Relaxed structures: ZrGeTe4

Films of ZrGeTe4 with (110) faces were cut to different thicknesses. Each has the bulk's composition, and bare surfaces. The in-plane lattice was held at the bulk's, and all atoms relaxed.

The (110) surface of ZrGeTe4 (Cmc21), 3.9 Å film, relaxed in r2SCAN:
12
Lattice="11.1488 0 0 0 8.6201 0 0 0 15.9546" pbc="T T F"
Te 10.218 2.759 5.77
Te 4.491 4.168 6.032
Te 5.883 0.742 6.912
Zr 8.439 2.009 7.73
Te 8.026 7.892 7.886
Ge 0.414 3.197 7.952
Ge 5.989 3.358 8.003
Te 2.451 7.284 8.068
Zr 2.865 4.547 8.224
Te 0.309 5.814 9.042
Te 10.065 2.388 9.923
Te 4.644 3.797 10.184

The (110) surface of ZrGeTe4 (Cmc21), 3.9 Å film, relaxed in PBE:
12
Lattice="11.136 0 0 0 8.8258 0 0 0 15.9546" pbc="T T F"
Te 10.276 2.695 5.745
Te 4.395 4.142 6.01
Te 5.856 0.818 6.961
Zr 8.434 2.067 7.7
Te 8.035 8.155 7.886
Ge 0.432 3.23 7.964
Ge 6 3.482 7.991
Te 2.467 7.383 8.068
Zr 2.866 4.645 8.255
Te 0.288 5.894 8.993
Te 9.963 2.57 9.944
Te 4.708 4.017 10.21

The (110) surface of ZrGeTe4 (Cmc21), 7.7 Å film, relaxed in r2SCAN:
24
Lattice="11.1488 0 0 0 8.6201 0 0 0 19.8057" pbc="T T F"
Te 10.919 1.847 6.161
Te 3.395 3.188 6.657
Zr 8.382 1.864 7.22
Ge 5.865 3.201 7.276
Te 0.356 6.131 7.361
Te 2.756 7.301 7.807
Te 8.76 7.854 8.194
Te 6.104 0.498 8.485
Ge 0.269 2.735 8.648
Zr 2.501 4.739 9.046
Te 5.578 4.874 9.298
Te 8.909 3.469 9.353
Te 0.004 0.649 10.508
Te 3.334 2.054 10.453
Zr 8.075 0.784 10.76
Ge 5.843 2.788 11.157
Te 0.529 5.026 11.321
Te 3.185 6.29 11.612
Te 8.33 6.842 11.999
Te 5.93 8.012 12.445
Ge 0.291 2.323 12.529
Zr 2.808 3.659 12.586
Te 8.97 2.335 13.148
Te 5.345 3.677 13.645

The (110) surface of ZrGeTe4 (Cmc21), 11.6 Å film, relaxed in r2SCAN:
36
Lattice="11.1488 0 0 0 8.6201 0 0 0 23.6569" pbc="T T F"
Te 10.941 1.716 6.133
Te 3.361 3.047 6.662
Zr 8.382 1.78 7.142
Ge 5.844 3.139 7.215
Te 0.34 5.984 7.324
Te 2.72 7.151 7.811
Te 8.751 7.767 8.129
Te 6.072 0.496 8.421
Ge 0.326 2.594 8.626
Zr 2.476 4.571 9.076
Te 8.957 3.433 9.234
Te 5.555 4.815 9.252
Te 0.023 0.47 10.368
Zr 8.122 0.808 10.609
Te 3.306 2.103 10.685
Ge 5.921 2.716 10.97
Te 0.509 4.989 11.285
Te 2.934 6.196 11.641
Te 8.509 6.916 12.016
Te 6.083 8.122 12.372
Ge 0.347 1.776 12.687
Te 8.88 2.388 12.972
Zr 2.548 3.683 13.047
Te 5.598 4.021 13.289
Te 3.383 1.058 14.423
Te 11.129 8.296 14.405
Zr 8.05 8.541 14.581
Ge 5.9 1.898 15.031
Te 0.498 3.995 15.236
Te 3.177 5.345 15.528
Te 8.294 5.961 15.845
Te 5.915 7.127 16.333
Ge 0.27 1.352 16.442
Zr 2.808 2.711 16.515
Te 8.935 1.444 16.995
Te 5.367 2.775 17.523

The (110) surface of ZrGeTe4 (Cmc21), 11.6 Å film, relaxed in PBE:
36
Lattice="11.136 0 0 0 8.8258 0 0 0 23.6569" pbc="T T F"
Te 10.93 1.774 6.108
Te 3.319 3.07 6.697
Zr 8.387 1.828 7.163
Ge 5.847 3.196 7.203
Te 0.341 6.062 7.35
Te 2.756 7.209 7.809
Te 8.748 8.009 8.143
Te 6.054 0.54 8.422
Ge 0.337 2.66 8.627
Zr 2.472 4.64 9.092
Te 5.541 4.893 9.249
Te 8.917 3.491 9.267
Te 0.034 0.496 10.36
Zr 8.116 0.838 10.606
Te 3.271 2.164 10.686
Ge 5.93 2.759 10.967
Te 0.493 5.059 11.287
Te 2.951 6.269 11.641
Te 8.519 7.155 12.016
Te 6.061 8.365 12.37
Ge 0.362 1.84 12.69
Te 8.839 2.434 12.971
Zr 2.548 3.761 13.051
Te 5.602 4.102 13.296
Te 3.349 1.107 14.39
Te 11.109 8.531 14.408
Zr 8.04 8.784 14.564
Ge 5.905 1.939 15.029
Te 0.486 4.058 15.235
Te 3.18 5.415 15.513
Te 8.324 6.215 15.848
Te 5.909 7.362 16.307
Ge 0.279 1.402 16.454
Zr 2.819 2.77 16.494
Te 8.887 1.528 16.96
Te 5.362 2.825 17.549
